Crystal record: ScLuO3 (R-3c)

ScLuO3 was built from LaLuO3 (R-3c; itself made from LaAlO3 by substitution) by replacing La by Sc.

The geometry is from PBEsol (VASP, 520 eV cutoff) under symmetry constraints. Single-point runs followed with the hybrid HSE06+D3(BJ)-ATM (our DFT code). Values from the machine-learned potential MACE-MPA-0 and r2SCAN (our DFT code) follow a separate relaxation.

Computing times, on virtual CPUs of a shared Intel Xeon (Granite Rapids) server
Method | k-points | One run
PBEsol (VASP) | 5×5×5 | not given
r2SCAN (our DFT code) | 5×5×5 | 21 s on 1 CPU
HSE06+D3(BJ)-ATM (our DFT code) | 3×3×3 | 2.1 min on 1 CPU
MACE-MPA-0 | n/a | under 1 s on 1 CPU
One run is the wall time to compute the 10-atom cell from scratch, at fixed geometry with those k-points, plus any analysis of its bands, orbitals and charges, which differs between methods.

A machine-learned potential finds that this structure, once disturbed, distorts and gains at least 143 meV per atom. PBEsol (VASP): With the Lu_3 pseudopotential, Lu's bonds to O and F come out up to about 1% shorter than in all-electron runs with the same functional, and volumes up to 4% smaller.

Property | Method and value
Band gap (eV) | PBEsol gives 3.46, HSE06+D3(BJ)-ATM gives 4.75, r2SCAN gives 3.55
Formation energy (eV/atom) | PBEsol gives −3.495, MACE-MPA-0 gives −3.553, r2SCAN gives −3.598
Volume per atom (Å³) | PBEsol gives 12.92, MACE-MPA-0 gives 13.50, r2SCAN gives 13.31
Bulk modulus (GPa) | MACE-MPA-0 gives 136
Harmonic-mean electron mass (m_e) | PBEsol gives 0.642, r2SCAN gives 0.701
Harmonic-mean hole mass (m_e) | PBEsol gives 0.74, r2SCAN gives 0.87
Shear modulus (GPa) | MACE-MPA-0 gives 57

In PBEsol the gap is direct; the valence edge is mainly O p; the conduction edge is mainly Sc d and Sc s. In our DFT code, PBEsol gives a band gap of 2.99 eV and a harmonic-mean hole mass of 0.80 m_e.

At 0 K, PBEsol in our DFT code finds it unstable, with imaginary vibration at the zone centre (down to 250i cm⁻¹).

Trigonal, R-3c (No. 167, hexagonal axes), with a = 5.595 Å, c = 14.295 Å
O 18e (0, 0.6483, 1/4)
Sc 6a (0, 0, 1/4)
Lu 6b (0, 0, 0)

Lu has 6 O at 2.17 Å; Sc has 3 O at 1.97 Å.